Relaxed structures: K2SnSeTe

A uniaxial stress strained K2SnSeTe along [010]. Positive strain is tensile. Indices refer to the conventional cell of the ordered crystal (P21/m). The atoms and the rest of the lattice relaxed, so that the only stress is the imposed one.

K2SnSeTe (P21/m), +0.75% uniaxial strain along [010], relaxed in HSE06 (VASP):
{"group": "P2_1/m", "cell": {"a": 9.248, "b": 4.518, "c": 9.828, "beta": 102.69}, "sites": [["K", "2e", 0.1378, 0.75, 0.3959], ["K", "2e", 0.2992, 0.75, 0.8964], ["Se", "2e", 0.2233, 0.25, 0.6511], ["Sn", "2e", 0.4948, 0.25, 0.6249], ["Te", "2e", 0.3519, 0.25, 0.1909]]}

K2SnSeTe (P21/m), +0.75% uniaxial strain along [010], relaxed in PBEsol (GPAW):
{"group": "P2_1/m", "cell": {"a": 9.146, "b": 4.446, "c": 9.598, "beta": 102.31}, "sites": [["K", "2e", 0.136, 0.75, 0.3904], ["K", "2e", 0.2997, 0.75, 0.895], ["Se", "2e", 0.2204, 0.25, 0.648], ["Sn", "2e", 0.4951, 0.25, 0.6208], ["Te", "2e", 0.3488, 0.25, 0.1892]]}

K2SnSeTe (P21/m), +0.75% uniaxial strain along [010], relaxed in r2SCAN (VASP):
{"group": "P2_1/m", "cell": {"a": 9.205, "b": 4.515, "c": 9.765, "beta": 102.58}, "sites": [["K", "2e", 0.1364, 0.75, 0.3919], ["K", "2e", 0.2981, 0.75, 0.8954], ["Se", "2e", 0.2224, 0.25, 0.6486], ["Sn", "2e", 0.4959, 0.25, 0.6238], ["Te", "2e", 0.3485, 0.25, 0.1877]]}

K2SnSeTe (P21/m), +1.5% uniaxial strain along [010], relaxed in HSE06 (VASP):
{"group": "P2_1/m", "cell": {"a": 9.246, "b": 4.552, "c": 9.805, "beta": 102.85}, "sites": [["K", "2e", 0.138, 0.75, 0.3962], ["K", "2e", 0.2993, 0.75, 0.8963], ["Se", "2e", 0.2235, 0.25, 0.6512], ["Sn", "2e", 0.495, 0.25, 0.6251], ["Te", "2e", 0.3519, 0.25, 0.1907]]}

K2SnSeTe (P21/m), +1.5% uniaxial strain along [010], relaxed in PBEsol (GPAW):
{"group": "P2_1/m", "cell": {"a": 9.147, "b": 4.479, "c": 9.573, "beta": 102.41}, "sites": [["K", "2e", 0.1363, 0.75, 0.3909], ["K", "2e", 0.3002, 0.75, 0.8951], ["Se", "2e", 0.2207, 0.25, 0.6482], ["Sn", "2e", 0.4952, 0.25, 0.6209], ["Te", "2e", 0.3488, 0.25, 0.1892]]}

K2SnSeTe (P21/m), +1.5% uniaxial strain along [010], relaxed in r2SCAN (VASP):
{"group": "P2_1/m", "cell": {"a": 9.199, "b": 4.549, "c": 9.743, "beta": 102.75}, "sites": [["K", "2e", 0.1364, 0.75, 0.3922], ["K", "2e", 0.2979, 0.75, 0.8953], ["Se", "2e", 0.2225, 0.25, 0.6488], ["Sn", "2e", 0.4961, 0.25, 0.6241], ["Te", "2e", 0.3484, 0.25, 0.1874]]}

K2SnSeTe (P21/m), +2.25% uniaxial strain along [010], relaxed in HSE06 (VASP):
{"group": "P2_1/m", "cell": {"a": 9.245, "b": 4.585, "c": 9.783, "beta": 103.03}, "sites": [["K", "2e", 0.1381, 0.75, 0.3965], ["K", "2e", 0.2994, 0.75, 0.8963], ["Se", "2e", 0.2237, 0.25, 0.6513], ["Sn", "2e", 0.4952, 0.25, 0.6254], ["Te", "2e", 0.3519, 0.25, 0.1906]]}

K2SnSeTe (P21/m), +2.25% uniaxial strain along [010], relaxed in PBEsol (GPAW):
{"group": "P2_1/m", "cell": {"a": 9.145, "b": 4.512, "c": 9.548, "beta": 102.56}, "sites": [["K", "2e", 0.1364, 0.75, 0.3912], ["K", "2e", 0.3004, 0.75, 0.895], ["Se", "2e", 0.2209, 0.25, 0.6483], ["Sn", "2e", 0.4954, 0.25, 0.6211], ["Te", "2e", 0.3487, 0.25, 0.189]]}

K2SnSeTe (P21/m), +2.25% uniaxial strain along [010], relaxed in r2SCAN (VASP):
{"group": "P2_1/m", "cell": {"a": 9.196, "b": 4.582, "c": 9.721, "beta": 102.92}, "sites": [["K", "2e", 0.1365, 0.75, 0.3925], ["K", "2e", 0.2979, 0.75, 0.8953], ["Se", "2e", 0.2226, 0.25, 0.6489], ["Sn", "2e", 0.4962, 0.25, 0.6244], ["Te", "2e", 0.3484, 0.25, 0.1872]]}

K2SnSeTe (P21/m), +2.25% uniaxial strain along [010], other dimensions held, relaxed in HSE06 (VASP):
{"group": "P2_1/m", "cell": {"a": 9.252, "b": 4.585, "c": 9.849, "beta": 102.59}, "sites": [["K", "2e", 0.1395, 0.75, 0.3996], ["K", "2e", 0.2987, 0.75, 0.8973], ["Se", "2e", 0.223, 0.25, 0.6531], ["Sn", "2e", 0.4941, 0.25, 0.6259], ["Te", "2e", 0.354, 0.25, 0.1921]]}

K2SnSeTe (P21/m), +2.25% uniaxial strain along [010], other dimensions held, relaxed in PBEsol (GPAW):
{"group": "P2_1/m", "cell": {"a": 9.156, "b": 4.512, "c": 9.624, "beta": 102.12}, "sites": [["K", "2e", 0.138, 0.75, 0.3945], ["K", "2e", 0.2999, 0.75, 0.896], ["Se", "2e", 0.2205, 0.25, 0.6502], ["Sn", "2e", 0.4945, 0.25, 0.6213], ["Te", "2e", 0.3508, 0.25, 0.191]]}

K2SnSeTe (P21/m), +2.25% uniaxial strain along [010], other dimensions held, relaxed in r2SCAN (VASP):
{"group": "P2_1/m", "cell": {"a": 9.205, "b": 4.582, "c": 9.789, "beta": 102.47}, "sites": [["K", "2e", 0.1383, 0.75, 0.3958], ["K", "2e", 0.2971, 0.75, 0.8964], ["Se", "2e", 0.222, 0.25, 0.6509], ["Sn", "2e", 0.4951, 0.25, 0.6248], ["Te", "2e", 0.3506, 0.25, 0.189]]}
